Monoclinic Hg3S2Te from first principles

The starting structure is a calculated one from the Alexandria database (agm005849882).

The geometry is from r2SCAN (VASP, 450 eV cutoff) under symmetry constraints. Values from PBEsol (GPAW) and the machine-learned potential PET-OMAD-S follow a separate relaxation.

Computing times, on virtual CPUs of a shared Intel Xeon server
Method | k-points | One run
r2SCAN (VASP) | 4×4×4 | not given
PBEsol (GPAW) | 4×4×4 | 2.9 min on 4 CPUs
MS-PBEl (VASP) | 4×4×4 | not given
HSEsol (VASP) | 2×2×2 | not given
PET-OMAD-S | n/a | under 1 s on 1 CPU
One run is the wall time to compute the 12-atom cell from scratch, at fixed geometry with those k-points, plus any analysis of its bands, orbitals and charges, which differs between methods.

The formation energy's elemental references include the S8 molecule.

The crystal is monoclinic (Cc). Its primitive cell in POSCAR format:
Hg3S2Te
1.0
3.7587 -6.5351 0.0009
3.7587 6.5351 0.0009
-2.4903 0 7.0888
S Te Hg
4 2 6
Direct
0.1329 0.6491 0.636
0.6491 0.1329 0.136
0.9756 0.8105 0.1335
0.8105 0.9756 0.6335
0.3122 0.4811 0.1343
0.4811 0.3122 0.6343
0.9202 0.0815 0.9985
0.0815 0.9202 0.4985
0.7869 0.2623 0.5033
0.2623 0.7869 0.0033
0.633 0.4298 0.0297
0.4298 0.633 0.5297

At 0 K, PBEsol finds no imaginary vibration at the zone centre.

Formation energy (eV/atom): r2SCAN gives −0.178, PBEsol gives −0.192, PET-OMAD-S gives −0.155
Volume per atom (Å³): r2SCAN gives 29.02, PBEsol gives 28.28, PET-OMAD-S gives 28.11
Bulk modulus (GPa): PBEsol gives 53, PET-OMAD-S gives 50
Shear modulus (GPa): PBEsol gives 14, PET-OMAD-S gives 14
Debye temperature from elasticity (K): PBEsol gives 151, PET-OMAD-S gives 146

It has no band gap in r2SCAN. In VASP, PBEsol gives a formation energy of −0.150 eV/atom (while in GPAW it gives −0.192 eV/atom).